Relaxed structures: SnSiC2

One point defect at a time was put into SnSiC2: C vacancy (site 5 of 6); Si vacancy (site 1 of 3); Sn-on-Si antisite (site 3 of 3). The perfect cell has 36 atoms. Its lattice was held, and the atoms relaxed.

A neutral C vacancy (site 5 of 6) in SnSiC2 (P3m1), 36-atom cell, relaxed in PBEsol (GPAW):
{"group": "P31m", "cell": {"a": 5.758, "c": 16.383}, "sites": [["C", "1a", 0, 0, 0.169], ["C", "2b", "1/3", "2/3", 0.1695], ["C", "2b", "1/3", "2/3", 0.6562], ["C", "3c", 0, 0.3183, 0.8331], ["C", "3c", 0, 0.3336, 0.3214], ["C", "3c", 0, 0.6641, 0.018], ["C", "3c", 0, 0.6701, 0.5108], ["Si", "1a", 0, 0, 0.2853], ["Si", "2b", "1/3", "2/3", 0.2854], ["Si", "3c", 0, 0.6377, 0.6239], ["Si", "3c", 0, 0.6656, 0.1317], ["Sn", "1a", 0, 0, 0.7604], ["Sn", "2b", "1/3", "2/3", 0.7892], ["Sn", "3c", 0, 0.329, 0.965], ["Sn", "3c", 0, 0.3341, 0.4568]]}

A neutral Si vacancy (site 1 of 3) in SnSiC2 (P3m1), 36-atom cell, spin-polarized, relaxed in PBEsol (GPAW):
{"group": "P31m", "cell": {"a": 5.758, "c": 16.383}, "sites": [["C", "1a", 0, 0, 0.0233], ["C", "1a", 0, 0, 0.5058], ["C", "2b", "1/3", "2/3", 0.0179], ["C", "2b", "1/3", "2/3", 0.5042], ["C", "3c", 0, 0.3337, 0.6525], ["C", "3c", 0, 0.4047, 0.173], ["C", "3c", 0, 0.6667, 0.8383], ["C", "3c", 0, 0.6706, 0.3186], ["Si", "1a", 0, 0, 0.6187], ["Si", "2b", "1/3", "2/3", 0.1308], ["Si", "2b", "1/3", "2/3", 0.6178], ["Si", "3c", 0, 0.3338, 0.2831], ["Sn", "3c", 0, 0.3332, 0.787], ["Sn", "3c", 0, 0.6683, 0.453], ["Sn", "3c", 0, 0.6721, 0.9703]]}

A neutral Sn-on-Si antisite (site 3 of 3) in SnSiC2 (P3m1), 36-atom cell, relaxed in PBEsol (GPAW):
{"group": "P31m", "cell": {"a": 5.758, "c": 16.383}, "sites": [["C", "1a", 0, 0, 0.0207], ["C", "1a", 0, 0, 0.4918], ["C", "2b", "1/3", "2/3", 0.0201], ["C", "2b", "1/3", "2/3", 0.5057], ["C", "3c", 0, 0.3327, 0.1684], ["C", "3c", 0, 0.3677, 0.657], ["C", "3c", 0, 0.6643, 0.3174], ["C", "3c", 0, 0.6698, 0.84], ["Si", "1a", 0, 0, 0.1331], ["Si", "2b", "1/3", "2/3", 0.133], ["Si", "2b", "1/3", "2/3", 0.6197], ["Si", "3c", 0, 0.3335, 0.2833], ["Sn", "1a", 0, 0, 0.6194], ["Sn", "3c", 0, 0.3376, 0.7894], ["Sn", "3c", 0, 0.6603, 0.4506], ["Sn", "3c", 0, 0.6677, 0.97]]}
